Relaxed structures: MgRuO4F

In MgRuO4F, a fraction x of the F atoms was replaced by Cl. Every composition used one cell of 14 atoms with 2 of these sites, and the atoms and the lattice relaxed.

MgRuO4F (C2/m), spin-polarized, relaxed in r2SCAN:
{"group": "C2/m", "cell": {"a": 8.317, "b": 7.076, "c": 8.066, "beta": 117.78}, "sites": [["F", "4i", 0.1046, 0, 0.925], ["Mg", "4i", 0.1546, 0, 0.1823], ["O", "4i", 0.0639, 0.5, 0.7006], ["O", "4i", 0.1884, 0, 0.4605], ["O", "8j", 0.1674, 0.2976, 0.2024], ["Ru", "4i", 0.1469, 0.5, 0.307]]}

Mg2Ru2O8ClF (Cm), spin-polarized, relaxed in PBEsol (doubtful: two programs disagree under PBEsol):
{"group": "Cm", "cell": {"a": 8.757, "b": 6.963, "c": 8.622, "beta": 116.73}, "sites": [["Cl", "2a", 0.2772, 0.5, 0.9412], ["F", "2a", 0.1456, 0, 0.0374], ["Mg", "2a", 0.0523, 0, 0.199], ["Mg", "2a", 0.4648, 0.5, 0.8056], ["O", "2a", 0.1215, 0, 0.6847], ["O", "2a", 0.2472, 0.5, 0.549], ["O", "2a", 0.2624, 0, 0.4515], ["O", "2a", 0.395, 0.5, 0.3273], ["O", "4b", 0.0811, 0.2987, 0.2336], ["O", "4b", 0.4302, 0.2005, 0.768], ["Ru", "2a", 0.1996, 0.5, 0.331], ["Ru", "2a", 0.3118, 0, 0.6701]]}

Mg2Ru2O8ClF (Cm), spin-polarized, relaxed in HSE06 (doubtful: it relaxed to a cell whose proportions differ from the given one's by over 8%):
{"group": "Cm", "cell": {"a": 9.032, "b": 7.006, "c": 8.774, "beta": 119.25}, "sites": [["Cl", "2a", 0.2204, 0, 0.0713], ["F", "2a", 0.3551, 0.5, 0.9524], ["Mg", "2a", 0.0291, 0, 0.1902], ["Mg", "2a", 0.4503, 0.5, 0.8009], ["O", "2a", 0.1133, 0, 0.6868], ["O", "2a", 0.2345, 0, 0.4595], ["O", "2a", 0.2448, 0.5, 0.5383], ["O", "2a", 0.3677, 0.5, 0.2983], ["O", "4b", 0.0786, 0.2983, 0.2293], ["O", "4b", 0.4205, 0.1955, 0.7728], ["Ru", "2a", 0.1897, 0.5, 0.321], ["Ru", "2a", 0.2969, 0, 0.6774]]}

MgRuO4Cl (C2/m), spin-polarized, relaxed in PBEsol (doubtful: two programs disagree under PBEsol):
{"group": "C2/m", "cell": {"a": 8.975, "b": 6.957, "c": 9.015, "beta": 118.85}, "sites": [["Cl", "4i", 0.2122, 0, 0.0686], ["Mg", "4i", 0.0392, 0, 0.206], ["O", "4i", 0.1198, 0, 0.6854], ["O", "4i", 0.2455, 0, 0.4575], ["O", "8j", 0.074, 0.2993, 0.2348], ["Ru", "4i", 0.1949, 0.5, 0.3288]]}

MgRuO4Cl (C2/m), spin-polarized, relaxed in HSE06:
{"group": "C2/m", "cell": {"a": 8.979, "b": 7.072, "c": 9.087, "beta": 119.17}, "sites": [["Cl", "4i", 0.2099, 0, 0.0674], ["Mg", "4i", 0.043, 0, 0.2086], ["O", "4i", 0.1208, 0, 0.6867], ["O", "4i", 0.2475, 0.5, 0.536], ["O", "8j", 0.0862, 0.2981, 0.2401], ["Ru", "4i", 0.1958, 0.5, 0.3277]]}
